Relaxed structures: Zn2Al3

Biaxial strain was applied to Zn2Al3 in the (100) plane. Positive strain is tensile. Indices refer to the conventional cell of the ordered crystal (C2/m). On the cubic axes of the simpler crystal in which Al and Zn aren't told apart, (100) is of the type {211}. The atoms and the rest of the lattice relaxed, so that the only stress is the imposed one.

Zn2Al3 (C2/m), -1% biaxial strain in the (100) plane, relaxed in PBEsol (VASP):
{"group": "C2/m", "cell": {"a": 9.353, "b": 2.776, "c": 6.831, "beta": 119.72}, "sites": [["Al", "2b", 0, 0.5, 0], ["Al", "4i", 0.1, 0, 0.4027], ["Zn", "4i", 0.2012, 0.5, 0.8037]]}

Zn2Al3 (C2/m), +1% biaxial strain in the (100) plane, relaxed in PBEsol (VASP):
{"group": "C2/m", "cell": {"a": 9.184, "b": 2.832, "c": 6.969, "beta": 120.21}, "sites": [["Al", "2b", 0, 0.5, 0], ["Al", "4i", 0.0986, 0, 0.4002], ["Zn", "4i", 0.2016, 0.5, 0.8033]]}

Zn2Al3 (C2/m), +2% biaxial strain in the (100) plane, relaxed in PBEsol (VASP):
{"group": "C2/m", "cell": {"a": 9.069, "b": 2.86, "c": 7.039, "beta": 120.16}, "sites": [["Al", "2b", 0, 0.5, 0], ["Al", "4i", 0.0978, 0, 0.3985], ["Zn", "4i", 0.2017, 0.5, 0.8028]]}

Zn2Al3 (C2/m), +2% biaxial strain in the (100) plane, other dimensions held, relaxed in PBEsol (VASP):
{"group": "C2/m", "cell": {"a": 9.331, "b": 2.86, "c": 7.038, "beta": 120.62}, "sites": [["Al", "2b", 0, 0.5, 0], ["Al", "4i", 0.0987, 0, 0.4008], ["Zn", "4i", 0.2016, 0.5, 0.8037]]}
